Computed properties of Si3HfCN3 (P4mm)

Si3HfCN3 was built from Ti3HfCN3 (P4mm; itself made from TiN by substitution) by replacing Ti by Si.

Our DFT code relaxed the cell in PBEsol, with our DFT code's soft PAW datasets, plane waves to 420 eV, Gaussian smearing of 0.1 eV. A copy was also relaxed with the machine-learned potential SevenNet-0.

Computing times, on virtual CPUs of a shared Intel Xeon (Granite Rapids) server
Method | k-points | One run
PBEsol (our DFT code) | 14×14×5 | 73 s on 1 CPU
r2SCAN (VASP) | 14×14×5 | not given
SevenNet-0 | n/a | under 1 s on 1 CPU
One run is the wall time to compute the 8-atom cell from scratch, at fixed geometry with those k-points, plus any analysis of its bands, orbitals and charges, which differs between methods.

A machine-learned potential finds that this structure, once disturbed, distorts and gains at least 370 meV per atom. The density of states is a broadened average over interpolated bands, and can be 20% or more from the value at the Fermi level itself. The formation energy's elemental references include diamond-cubic C.

Tetragonal, P4mm (No. 99), with a = 2.828 Å, c = 9.380 Å
C 1a (0, 0, 0.695)
N 1b (1/2, 1/2, 0.462), 1a (0, 0, 0.291), 1b (1/2, 1/2, 0.078)
Si 1b (1/2, 1/2, 0.745), 1a (0, 0, 0.493), 1b (1/2, 1/2, 0.263)
Hf 1a (0, 0, 0.973)

Property | Method and value
Formation energy (eV/atom) | PBEsol gives −0.462, SevenNet-0 gives −0.401
Volume per atom (Å³) | PBEsol gives 9.38, SevenNet-0 gives 9.54
Density of states at E_F (states/eV per atom) | PBEsol gives 0.24
Highest phonon at Γ (cm⁻¹) | PBEsol gives 860, SevenNet-0 gives 875

It has no band gap in PBEsol, and the states at the Fermi level are mainly Hf d. In VASP, PBEsol gives a formation energy of −0.503 eV/atom.

At 0 K, PBEsol finds it unstable, with imaginary vibration at the zone centre (down to 124i cm⁻¹).